Relaxed structures: Ba3Nb2O8

In Ba3Nb2O8, a fraction x of the Ba atoms was replaced by Sr. Every composition used one cell of 13 atoms with 3 of these sites, and the atoms and the lattice relaxed.

Ba2SrNb2O8 (R-3m), unstable to distortion according to a learned potential, relaxed in PBEsol (VASP):
{"group": "R-3m", "cell": {"a": 5.982, "c": 20.881}, "sites": [["Ba", "6c", 0, 0, 0.1967], ["Nb", "6c", 0, 0, 0.4026], ["O", "6c", 0, 0, 0.3154], ["O", "18h", 0.0054, 0.5027, 0.7645], ["Sr", "3a", 0, 0, 0]]}

BaSr2Nb2O8 (R3m), unstable to distortion according to a learned potential, relaxed in PBEsol (VASP):
{"group": "R3m", "cell": {"a": 5.946, "c": 20.448}, "sites": [["Ba", "3a", 0, 0, 0.1962], ["Nb", "3a", 0, 0, 0.4042], ["Nb", "3a", 0, 0, 0.5971], ["O", "3a", 0, 0, 0.3156], ["O", "3a", 0, 0, 0.6868], ["O", "9b", 0.0087, 0.5043, 0.7652], ["O", "9b", 0.1695, 0.3391, 0.5663], ["Sr", "3a", 0, 0, 0.0007], ["Sr", "3a", 0, 0, 0.8048]]}

Sr3Nb2O8 (R-3m), unstable to distortion according to a learned potential, relaxed in r2SCAN (VASP):
{"group": "R-3m", "cell": {"a": 5.929, "c": 20.141}, "sites": [["Nb", "6c", 0, 0, 0.4041], ["O", "6c", 0, 0, 0.3133], ["O", "18h", 0.0075, 0.5038, 0.7676], ["Sr", "3a", 0, 0, 0], ["Sr", "6c", 0, 0, 0.1946]]}
